Relaxed structures: Rh2RuAl4

Biaxial strain was applied to Rh2RuAl4 in the (0001) plane. Positive strain is tensile. The atoms and the rest of the lattice relaxed, so that the only stress is the imposed one.

Rh2RuAl4 (R3m), relaxed in HSE06:
{"group": "R3m", "cell": {"a": 2.817, "c": 43.89}, "sites": [["Al", "3a", 0, 0, 0.5751], ["Al", "3a", 0, 0, 0.717], ["Al", "3a", 0, 0, 0.8544], ["Al", "3a", 0, 0, 0.9967], ["Rh", "3a", 0, 0, 0.2859], ["Rh", "3a", 0, 0, 0.4277], ["Ru", "3a", 0, 0, 0.1431]]}

Rh2RuAl4 (R3m), relaxed in HISS:
{"group": "R3m", "cell": {"a": 2.808, "c": 43.811}, "sites": [["Al", "3a", 0, 0, 0.5752], ["Al", "3a", 0, 0, 0.7172], ["Al", "3a", 0, 0, 0.8544], ["Al", "3a", 0, 0, 0.9967], ["Rh", "3a", 0, 0, 0.2859], ["Rh", "3a", 0, 0, 0.4276], ["Ru", "3a", 0, 0, 0.143]]}

Rh2RuAl4 (R3m), -1% biaxial strain in the (0001) plane, relaxed in r2SCAN:
{"group": "R3m", "cell": {"a": 2.789, "c": 44.217}, "sites": [["Al", "3a", 0, 0, 0.0029], ["Al", "3a", 0, 0, 0.1448], ["Al", "3a", 0, 0, 0.2836], ["Al", "3a", 0, 0, 0.4253], ["Rh", "3a", 0, 0, 0.5724], ["Rh", "3a", 0, 0, 0.7141], ["Ru", "3a", 0, 0, 0.8568]]}

Rh2RuAl4 (R3m), -1% biaxial strain in the (0001) plane, relaxed in PBEsol:
{"group": "R3m", "cell": {"a": 2.784, "c": 44.153}, "sites": [["Al", "3a", 0, 0, 0.003], ["Al", "3a", 0, 0, 0.145], ["Al", "3a", 0, 0, 0.2835], ["Al", "3a", 0, 0, 0.4252], ["Rh", "3a", 0, 0, 0.5722], ["Rh", "3a", 0, 0, 0.7141], ["Ru", "3a", 0, 0, 0.857]]}

Rh2RuAl4 (R3m), -1% biaxial strain in the (0001) plane, relaxed in r2SCAN+rVV10:
{"group": "R3m", "cell": {"a": 2.781, "c": 44.165}, "sites": [["Al", "3a", 0, 0, 0.0028], ["Al", "3a", 0, 0, 0.1448], ["Al", "3a", 0, 0, 0.2836], ["Al", "3a", 0, 0, 0.4254], ["Rh", "3a", 0, 0, 0.5724], ["Rh", "3a", 0, 0, 0.7141], ["Ru", "3a", 0, 0, 0.8569]]}

Rh2RuAl4 (R3m), -1% biaxial strain in the (0001) plane, relaxed in HSE06:
{"group": "R3m", "cell": {"a": 2.789, "c": 44.086}, "sites": [["Al", "3a", 0, 0, 0.5749], ["Al", "3a", 0, 0, 0.7169], ["Al", "3a", 0, 0, 0.8546], ["Al", "3a", 0, 0, 0.997], ["Rh", "3a", 0, 0, 0.2859], ["Rh", "3a", 0, 0, 0.4277], ["Ru", "3a", 0, 0, 0.1431]]}

Rh2RuAl4 (R3m), -1% biaxial strain in the (0001) plane, relaxed in HISS:
{"group": "R3m", "cell": {"a": 2.78, "c": 44.008}, "sites": [["Al", "3a", 0, 0, 0.003], ["Al", "3a", 0, 0, 0.1456], ["Al", "3a", 0, 0, 0.2829], ["Al", "3a", 0, 0, 0.425], ["Rh", "3a", 0, 0, 0.5724], ["Rh", "3a", 0, 0, 0.7141], ["Ru", "3a", 0, 0, 0.8569]]}

Rh2RuAl4 (R3m), +1% biaxial strain in the (0001) plane, relaxed in r2SCAN:
{"group": "R3m", "cell": {"a": 2.845, "c": 43.82}, "sites": [["Al", "3a", 0, 0, 0.575], ["Al", "3a", 0, 0, 0.7166], ["Al", "3a", 0, 0, 0.8548], ["Al", "3a", 0, 0, 0.9968], ["Rh", "3a", 0, 0, 0.2859], ["Rh", "3a", 0, 0, 0.4276], ["Ru", "3a", 0, 0, 0.1432]]}

Rh2RuAl4 (R3m), +1% biaxial strain in the (0001) plane, relaxed in PBEsol:
{"group": "R3m", "cell": {"a": 2.84, "c": 43.746}, "sites": [["Al", "3a", 0, 0, 0.5751], ["Al", "3a", 0, 0, 0.7168], ["Al", "3a", 0, 0, 0.8547], ["Al", "3a", 0, 0, 0.9967], ["Rh", "3a", 0, 0, 0.2859], ["Rh", "3a", 0, 0, 0.4279], ["Ru", "3a", 0, 0, 0.1429]]}

Rh2RuAl4 (R3m), +1% biaxial strain in the (0001) plane, relaxed in r2SCAN+rVV10:
{"group": "R3m", "cell": {"a": 2.837, "c": 43.767}, "sites": [["Al", "3a", 0, 0, 0.0031], ["Al", "3a", 0, 0, 0.1451], ["Al", "3a", 0, 0, 0.2834], ["Al", "3a", 0, 0, 0.4251], ["Rh", "3a", 0, 0, 0.5723], ["Rh", "3a", 0, 0, 0.7141], ["Ru", "3a", 0, 0, 0.8569]]}

Rh2RuAl4 (R3m), +1% biaxial strain in the (0001) plane, relaxed in HSE06:
{"group": "R3m", "cell": {"a": 2.845, "c": 43.687}, "sites": [["Al", "3a", 0, 0, 0.5754], ["Al", "3a", 0, 0, 0.7172], ["Al", "3a", 0, 0, 0.8543], ["Al", "3a", 0, 0, 0.9965], ["Rh", "3a", 0, 0, 0.2859], ["Rh", "3a", 0, 0, 0.4278], ["Ru", "3a", 0, 0, 0.143]]}

Rh2RuAl4 (R3m), +1% biaxial strain in the (0001) plane, relaxed in HISS:
{"group": "R3m", "cell": {"a": 2.837, "c": 43.602}, "sites": [["Al", "3a", 0, 0, 0.5755], ["Al", "3a", 0, 0, 0.7173], ["Al", "3a", 0, 0, 0.8543], ["Al", "3a", 0, 0, 0.9964], ["Rh", "3a", 0, 0, 0.2859], ["Rh", "3a", 0, 0, 0.4276], ["Ru", "3a", 0, 0, 0.143]]}

Rh2RuAl4 (R3m), +2% biaxial strain in the (0001) plane, relaxed in r2SCAN:
{"group": "R3m", "cell": {"a": 2.873, "c": 43.615}, "sites": [["Al", "3a", 0, 0, 0.5752], ["Al", "3a", 0, 0, 0.7168], ["Al", "3a", 0, 0, 0.8547], ["Al", "3a", 0, 0, 0.9967], ["Rh", "3a", 0, 0, 0.2859], ["Rh", "3a", 0, 0, 0.4276], ["Ru", "3a", 0, 0, 0.1432]]}

Rh2RuAl4 (R3m), +2% biaxial strain in the (0001) plane, relaxed in PBEsol:
{"group": "R3m", "cell": {"a": 2.868, "c": 43.538}, "sites": [["Al", "3a", 0, 0, 0.5752], ["Al", "3a", 0, 0, 0.7169], ["Al", "3a", 0, 0, 0.8546], ["Al", "3a", 0, 0, 0.9966], ["Rh", "3a", 0, 0, 0.2859], ["Rh", "3a", 0, 0, 0.4279], ["Ru", "3a", 0, 0, 0.1429]]}

Rh2RuAl4 (R3m), +2% biaxial strain in the (0001) plane, relaxed in r2SCAN+rVV10:
{"group": "R3m", "cell": {"a": 2.865, "c": 43.563}, "sites": [["Al", "3a", 0, 0, 0.0032], ["Al", "3a", 0, 0, 0.1453], ["Al", "3a", 0, 0, 0.2832], ["Al", "3a", 0, 0, 0.4249], ["Rh", "3a", 0, 0, 0.5723], ["Rh", "3a", 0, 0, 0.7141], ["Ru", "3a", 0, 0, 0.8569]]}

Rh2RuAl4 (R3m), +2% biaxial strain in the (0001) plane, relaxed in HSE06:
{"group": "R3m", "cell": {"a": 2.873, "c": 43.47}, "sites": [["Al", "3a", 0, 0, 0.5756], ["Al", "3a", 0, 0, 0.7173], ["Al", "3a", 0, 0, 0.8542], ["Al", "3a", 0, 0, 0.9963], ["Rh", "3a", 0, 0, 0.2859], ["Rh", "3a", 0, 0, 0.4277], ["Ru", "3a", 0, 0, 0.143]]}

Rh2RuAl4 (R3m), +2% biaxial strain in the (0001) plane, relaxed in HISS:
{"group": "R3m", "cell": {"a": 2.865, "c": 43.38}, "sites": [["Al", "3a", 0, 0, 0.5757], ["Al", "3a", 0, 0, 0.7174], ["Al", "3a", 0, 0, 0.8541], ["Al", "3a", 0, 0, 0.9962], ["Rh", "3a", 0, 0, 0.2859], ["Rh", "3a", 0, 0, 0.4276], ["Ru", "3a", 0, 0, 0.1429]]}

Rh2RuAl4 (R3m), +2% biaxial strain in the (0001) plane, other dimensions held, relaxed in r2SCAN:
{"group": "R3m", "cell": {"a": 2.873, "c": 44.021}, "sites": [["Al", "3a", 0, 0, 0.5753], ["Al", "3a", 0, 0, 0.717], ["Al", "3a", 0, 0, 0.8545], ["Al", "3a", 0, 0, 0.9966], ["Rh", "3a", 0, 0, 0.2859], ["Rh", "3a", 0, 0, 0.4277], ["Ru", "3a", 0, 0, 0.1431]]}

Rh2RuAl4 (R3m), +2% biaxial strain in the (0001) plane, other dimensions held, relaxed in PBEsol:
{"group": "R3m", "cell": {"a": 2.868, "c": 43.951}, "sites": [["Al", "3a", 0, 0, 0.5753], ["Al", "3a", 0, 0, 0.7171], ["Al", "3a", 0, 0, 0.8544], ["Al", "3a", 0, 0, 0.9965], ["Rh", "3a", 0, 0, 0.2859], ["Rh", "3a", 0, 0, 0.428], ["Ru", "3a", 0, 0, 0.1428]]}

Rh2RuAl4 (R3m), +2% biaxial strain in the (0001) plane, other dimensions held, relaxed in r2SCAN+rVV10:
{"group": "R3m", "cell": {"a": 2.865, "c": 43.968}, "sites": [["Al", "3a", 0, 0, 0.0034], ["Al", "3a", 0, 0, 0.1455], ["Al", "3a", 0, 0, 0.2831], ["Al", "3a", 0, 0, 0.4248], ["Rh", "3a", 0, 0, 0.5722], ["Rh", "3a", 0, 0, 0.7141], ["Ru", "3a", 0, 0, 0.857]]}

Rh2RuAl4 (R3m), +2% biaxial strain in the (0001) plane, other dimensions held, relaxed in HSE06:
{"group": "R3m", "cell": {"a": 2.873, "c": 43.887}, "sites": [["Al", "3a", 0, 0, 0.5757], ["Al", "3a", 0, 0, 0.7175], ["Al", "3a", 0, 0, 0.854], ["Al", "3a", 0, 0, 0.9962], ["Rh", "3a", 0, 0, 0.2859], ["Rh", "3a", 0, 0, 0.4278], ["Ru", "3a", 0, 0, 0.1429]]}

Rh2RuAl4 (R3m), +2% biaxial strain in the (0001) plane, other dimensions held, relaxed in HISS:
{"group": "R3m", "cell": {"a": 2.865, "c": 43.812}, "sites": [["Al", "3a", 0, 0, 0.5758], ["Al", "3a", 0, 0, 0.7176], ["Al", "3a", 0, 0, 0.854], ["Al", "3a", 0, 0, 0.9961], ["Rh", "3a", 0, 0, 0.2859], ["Rh", "3a", 0, 0, 0.4277], ["Ru", "3a", 0, 0, 0.1428]]}
